Trigonal Ca4Ag3Ge from first principles

The starting structure is a calculated one from the Alexandria database (agm005916149).

We optimised the atoms and lattice with plane-wave r2SCAN in VASP, keeping the symmetry. For comparison we relaxed it with PBEsol (VASP) and the machine-learned potential SevenNet-l3i5.

Computing times, on virtual CPUs of a shared AMD EPYC server
Method | k-points | One run
r2SCAN (VASP) | 9×9×9 | 3.8 min on 8 CPUs
PBEsol (VASP) | 9×9×9 | 2.9 min on 4 CPUs
mBEEF (VASP) | 9×9×9 | 7 min on 6 CPUs
SevenNet-l3i5 | n/a | under 1 s on 1 CPU
One run is the wall time to compute the 8-atom cell from scratch, at fixed geometry with those k-points, plus any analysis of its bands, orbitals and charges, which differs between methods.

The density of states is a broadened average over interpolated bands, and can be 20% or more from the value at the Fermi level itself.

Formation energy (eV/atom): r2SCAN gives −0.413, PBEsol gives −0.400, SevenNet-l3i5 gives −0.429
Volume per atom (Å³): r2SCAN gives 24.62, PBEsol gives 23.73, SevenNet-l3i5 gives 25.40
Bulk modulus (GPa): SevenNet-l3i5 gives 39
Density of states at E_F (states/eV per atom): r2SCAN gives 0.42, PBEsol gives 0.43

It has no band gap in r2SCAN, and the states at the Fermi level are mainly Ca d and Ag p.

At 0 K, SevenNet-l3i5 finds no imaginary vibration in a supercell of 32 atoms.

The crystal is trigonal (R-3m). Its primitive cell in JSON:
{"lattice_angstrom": [[-2.5789, 0.0, -4.4668], [-2.5789, 0.0, 4.4668], [2.5789, 8.5486, 1.4889]], "species": ["Ca", "Ca", "Ca", "Ca", "Ge", "Ag", "Ag", "Ag"], "fractional": [[0.2553, 0.1277, 0.383], [0.7447, 0.8723, 0.617], [0.7559, 0.3779, 0.1338], [0.2441, 0.6221, 0.8662], [0.0, 0.5, 0.5], [0.0, 0.0, 0.0], [0.5102, 0.2551, 0.7653], [0.4898, 0.7449, 0.2347]]}